Monoclinic SnCu2SbBi2 from first principles

This crystal was built from InAu2SbBi2 (R3m; itself made from AuIn2 by substitution) by replacing In by Sn, then replacing Au by Cu.

Method
PBEsol: plane-wave DFT (our DFT code), gave the structure
PET-MAD-S 1.6: machine-learned potential, relaxed for itself
BEEF-vdW: plane-wave DFT (VASP), relaxed for itself

Computing times, on virtual CPUs of a shared AMD EPYC server
Method | k-points | One run
PBEsol (our DFT code) | 9×9×4 | 84 s on 1 CPU
BEEF-vdW (VASP) | 9×9×4 | not given
PET-MAD-S 1.6 | n/a | under 1 s on 1 CPU
One run is the wall time to compute the 6-atom cell from scratch, at fixed geometry with those k-points, plus any analysis of its bands, orbitals and charges, which differs between methods.

The relaxed crystal lies within 0.1 Å of the higher symmetry R3m. In a test of crystals so near a higher symmetry, about one in twenty had stopped over 1 meV per atom short of its minimum. PBEsol: This metal's shear constants change too much with the k-mesh or smearing to give. BEEF-vdW is a GGA with nonlocal correlation for dispersion forces, fitted with surface chemistry in mind. The density of states is a broadened average over interpolated bands, and can be 20% or more from the value at the Fermi level itself.

Structure
Monoclinic, Cm (No. 8), with a = 7.551 Å, b = 4.373 Å, c = 9.070 Å, β = 106.5°
Sn 2a (0.123, 0, 0.368)
Sb 2a (0.378, 0, 0.134)
Cu 2a (0.011, 0, 0.035), 2a (0.491, 0, 0.470)
Bi 2a (0.874, 0, 0.617), 2a (0.624, 0, 0.876)

Properties
Property | Method and value
Formation energy (eV/atom) | PBEsol gives 0.078, PET-MAD-S 1.6 gives 0.141, BEEF-vdW gives 0.102
Volume per atom (Å³) | PBEsol gives 23.93, PET-MAD-S 1.6 gives 24.51, BEEF-vdW gives 25.97
Bulk modulus (GPa) | PBEsol gives 68, PET-MAD-S 1.6 gives 60
Density of states at E_F (states/eV per atom) | PBEsol gives 0.34, BEEF-vdW gives 0.35
Highest phonon at Γ (cm⁻¹) | PBEsol gives 166, PET-MAD-S 1.6 gives 168

It has no band gap in PBEsol. r2SCAN in our DFT code has no result, as it relaxes the parent to another structure.

Stability
At 0 K, PBEsol finds no imaginary vibration at the zone centre. In PBEsol it is unstable against its elements.